Relaxed structures: Pd12AgSn3

In Pd12AgSn3, one Sn atom in 6 (site 1 of 2) was replaced by Cd, In or Sb. All runs used one cell of 32 atoms, in which the atoms and the lattice relaxed.

Cd substituting for Sn (site 1 of 2) in Pd12AgSn3 (P4/mmm), 1 in 6, relaxed in r2SCAN:
{"group": "I4/mmm", "cell": {"a": 5.698, "c": 31.267}, "sites": [["Ag", "4e", 0, 0, 0.2499], ["Cd", "2b", 0, 0, 0.5], ["Pd", "4c", 0, 0.5, 0], ["Pd", "4d", 0, 0.5, 0.25], ["Pd", "8g", 0, 0.5, 0.1258], ["Pd", "16m", 0.2485, 0.2485, 0.0636], ["Pd", "16m", 0.2496, 0.2496, 0.3124], ["Sn", "2a", 0, 0, 0], ["Sn", "4e", 0, 0, 0.1269], ["Sn", "4e", 0, 0, 0.3741]]}

Cd substituting for Sn (site 1 of 2) in Pd12AgSn3 (P4/mmm), 1 in 6, relaxed in PBEsol:
{"group": "I4/mmm", "cell": {"a": 5.639, "c": 31.19}, "sites": [["Ag", "4e", 0, 0, 0.2499], ["Cd", "2b", 0, 0, 0.5], ["Pd", "4c", 0, 0.5, 0], ["Pd", "4d", 0, 0.5, 0.25], ["Pd", "8g", 0, 0.5, 0.1258], ["Pd", "16m", 0.2489, 0.2489, 0.0636], ["Pd", "16m", 0.2497, 0.2497, 0.312], ["Sn", "2a", 0, 0, 0], ["Sn", "4e", 0, 0, 0.1268], ["Sn", "4e", 0, 0, 0.3739]]}

Cd substituting for Sn (site 1 of 2) in Pd12AgSn3 (P4/mmm), 1 in 6, relaxed in HSE06:
{"group": "I4/mmm", "cell": {"a": 5.718, "c": 31.097}, "sites": [["Ag", "4e", 0, 0, 0.2499], ["Cd", "2b", 0, 0, 0.5], ["Pd", "4c", 0, 0.5, 0], ["Pd", "4d", 0, 0.5, 0.25], ["Pd", "8g", 0, 0.5, 0.1258], ["Pd", "16m", 0.2478, 0.2478, 0.0638], ["Pd", "16m", 0.2495, 0.2495, 0.3131], ["Sn", "2a", 0, 0, 0], ["Sn", "4e", 0, 0, 0.127], ["Sn", "4e", 0, 0, 0.3746]]}

In substituting for Sn (site 1 of 2) in Pd12AgSn3 (P4/mmm), 1 in 6, relaxed in r2SCAN:
{"group": "I4/mmm", "cell": {"a": 5.677, "c": 31.538}, "sites": [["Ag", "4e", 0, 0, 0.2499], ["In", "2b", 0, 0, 0.5], ["Pd", "4c", 0, 0.5, 0], ["Pd", "4d", 0, 0.5, 0.25], ["Pd", "8g", 0, 0.5, 0.1255], ["Pd", "16m", 0.2494, 0.2494, 0.0633], ["Pd", "16m", 0.2498, 0.2498, 0.3124], ["Sn", "2a", 0, 0, 0], ["Sn", "4e", 0, 0, 0.1271], ["Sn", "4e", 0, 0, 0.3734]]}

In substituting for Sn (site 1 of 2) in Pd12AgSn3 (P4/mmm), 1 in 6, relaxed in PBEsol:
{"group": "I4/mmm", "cell": {"a": 5.627, "c": 31.375}, "sites": [["Ag", "4e", 0, 0, 0.25], ["In", "2b", 0, 0, 0.5], ["Pd", "4c", 0, 0.5, 0], ["Pd", "4d", 0, 0.5, 0.25], ["Pd", "8g", 0, 0.5, 0.1256], ["Pd", "16m", 0.2495, 0.2495, 0.0634], ["Pd", "16m", 0.2499, 0.2499, 0.312], ["Sn", "2a", 0, 0, 0], ["Sn", "4e", 0, 0, 0.127], ["Sn", "4e", 0, 0, 0.3733]]}

In substituting for Sn (site 1 of 2) in Pd12AgSn3 (P4/mmm), 1 in 6, relaxed in HSE06:
{"group": "I4/mmm", "cell": {"a": 5.689, "c": 31.432}, "sites": [["Ag", "4e", 0, 0, 0.2499], ["In", "2b", 0, 0, 0.5], ["Pd", "4c", 0, 0.5, 0], ["Pd", "4d", 0, 0.5, 0.25], ["Pd", "8g", 0, 0.5, 0.1254], ["Pd", "16m", 0.249, 0.249, 0.0634], ["Pd", "16m", 0.2497, 0.2497, 0.3131], ["Sn", "2a", 0, 0, 0], ["Sn", "4e", 0, 0, 0.1271], ["Sn", "4e", 0, 0, 0.3736]]}

Sb substituting for Sn (site 1 of 2) in Pd12AgSn3 (P4/mmm), 1 in 6, relaxed in r2SCAN:
{"group": "I4/mmm", "cell": {"a": 5.66, "c": 31.798}, "sites": [["Ag", "4e", 0, 0, 0.2499], ["Pd", "4c", 0, 0.5, 0], ["Pd", "4d", 0, 0.5, 0.25], ["Pd", "8g", 0, 0.5, 0.1246], ["Pd", "16m", 0.2497, 0.2497, 0.0628], ["Pd", "16m", 0.2498, 0.2498, 0.3125], ["Sb", "2b", 0, 0, 0.5], ["Sn", "2a", 0, 0, 0], ["Sn", "4e", 0, 0, 0.1279], ["Sn", "4e", 0, 0, 0.3724]]}

Sb substituting for Sn (site 1 of 2) in Pd12AgSn3 (P4/mmm), 1 in 6, relaxed in PBEsol:
{"group": "I4/mmm", "cell": {"a": 5.616, "c": 31.562}, "sites": [["Ag", "4e", 0, 0, 0.2499], ["Pd", "4c", 0, 0.5, 0], ["Pd", "4d", 0, 0.5, 0.25], ["Pd", "8g", 0, 0.5, 0.1247], ["Pd", "16m", 0.2497, 0.2497, 0.0628], ["Pd", "16m", 0.2497, 0.2497, 0.312], ["Sb", "2b", 0, 0, 0.5], ["Sn", "2a", 0, 0, 0], ["Sn", "4e", 0, 0, 0.1279], ["Sn", "4e", 0, 0, 0.3724]]}

Sb substituting for Sn (site 1 of 2) in Pd12AgSn3 (P4/mmm), 1 in 6, relaxed in HSEsol:
{"group": "I4/mmm", "cell": {"a": 5.589, "c": 31.538}, "sites": [["Ag", "4e", 0, 0, 0.25], ["Pd", "4c", 0, 0.5, 0], ["Pd", "4d", 0, 0.5, 0.25], ["Pd", "8g", 0, 0.5, 0.1243], ["Pd", "16m", 0.2499, 0.2499, 0.3129], ["Pd", "16m", 0.25, 0.25, 0.0625], ["Sb", "2b", 0, 0, 0.5], ["Sn", "2a", 0, 0, 0], ["Sn", "4e", 0, 0, 0.1278], ["Sn", "4e", 0, 0, 0.3724]]}

Sb substituting for Sn (site 1 of 2) in Pd12AgSn3 (P4/mmm), 1 in 6, relaxed in HSE06:
{"group": "I4/mmm", "cell": {"a": 5.65, "c": 31.903}, "sites": [["Ag", "4e", 0, 0, 0.25], ["Pd", "4c", 0, 0.5, 0], ["Pd", "4d", 0, 0.5, 0.25], ["Pd", "8g", 0, 0.5, 0.124], ["Pd", "16m", 0.2499, 0.2499, 0.3133], ["Pd", "16m", 0.25, 0.25, 0.0624], ["Sb", "2b", 0, 0, 0.5], ["Sn", "2a", 0, 0, 0], ["Sn", "4e", 0, 0, 0.1277], ["Sn", "4e", 0, 0, 0.3724]]}
